Relaxed structures: YLuSi2O7

In YLuSi2O7, every Y atom was replaced by Sc or In. Each began in the structure of YLuSi2O7, and the atoms and the lattice relaxed within its symmetry.

LuScSi2O7 (C2), held on the lattice of YLuSi2O7, relaxed in PBE (VASP):
{"group": "C2", "cell": {"a": 6.868, "b": 8.998, "c": 4.779, "beta": 102.04}, "sites": [["Lu", "2a", 0, 0.3068, 0], ["O", "2b", 0, 0.0214, 0.5], ["O", "4c", 0.1161, 0.4997, 0.2856], ["O", "4c", 0.22, 0.8455, 0.2184], ["O", "4c", 0.2437, 0.1478, 0.2061], ["Sc", "2a", 0, 0.6841, 0], ["Si", "4c", 0.2172, 0.0009, 0.4069]]}
